Na4Cr4PAs3 (Pmm2)

This crystal was derived from Na4Mn4PAs3 (Pmm2; itself made from NaMnAs by substitution) by replacing Mn by Cr.

How was it computed?
PBEsol: plane-wave DFT, gave the structure
PET-OMat-S: machine-learned potential, relaxed for itself

Computing times, on virtual CPUs of a shared Intel Xeon (Granite Rapids) server
Method | k-points | One run
PBEsol | 9×5×5 | 1.7 min on 8 CPUs
PET-OMat-S | n/a | under 1 s on 1 CPU
One run is the wall time to compute the 12-atom cell from scratch, at fixed geometry with those k-points, plus any analysis of its bands, orbitals and charges, which differs between methods.

The density of states is a broadened average over interpolated bands, and can be 20% or more from the value at the Fermi level itself. The formation energy's elemental references include orthorhombic P. Bulk Na4Cr4PAs3 was computed with parallel spins. At its relaxed geometry under PBEsol, the lower of two antiparallel starts ends within 15 meV per magnetic atom, so the true order is left open.

Where are the atoms?
The crystal is orthorhombic (Pmm2). Its primitive cell in extended XYZ format, in Å:
12
Lattice="4.0388 0 0 0 8.0849 0 0 0 6.7715" pbc="T T T"
Na 0 2.066 2.397
Na 2.019 0 4.386
Na 0 6.019 2.397
Na 2.019 4.042 4.348
P 2.019 4.042 1.193
Cr 2.019 2.046 0.03
Cr 0 0 0.019
Cr 2.019 6.039 0.03
Cr 0 4.042 0.033
As 0 2.027 5.447
As 2.019 0 1.36
As 0 6.057 5.447

What does the calculation predict?
Property | PBEsol | PET-OMat-S
Formation energy (eV/atom) | −0.222 | −0.273
Spin moment per atom (μB) | 0.75 | n/a
Volume per atom (Å³) | 18.43 | 19.38
Bulk modulus (GPa) | n/a | 42
Density of states within 0.4 eV of E_F (states/eV per atom) | 0.51 | n/a

It has no band gap in PBEsol, and the states at the Fermi level are mainly Cr d.

What is known of its stability?
At 0 K, PET-OMat-S finds no imaginary vibration in a supercell of 48 atoms.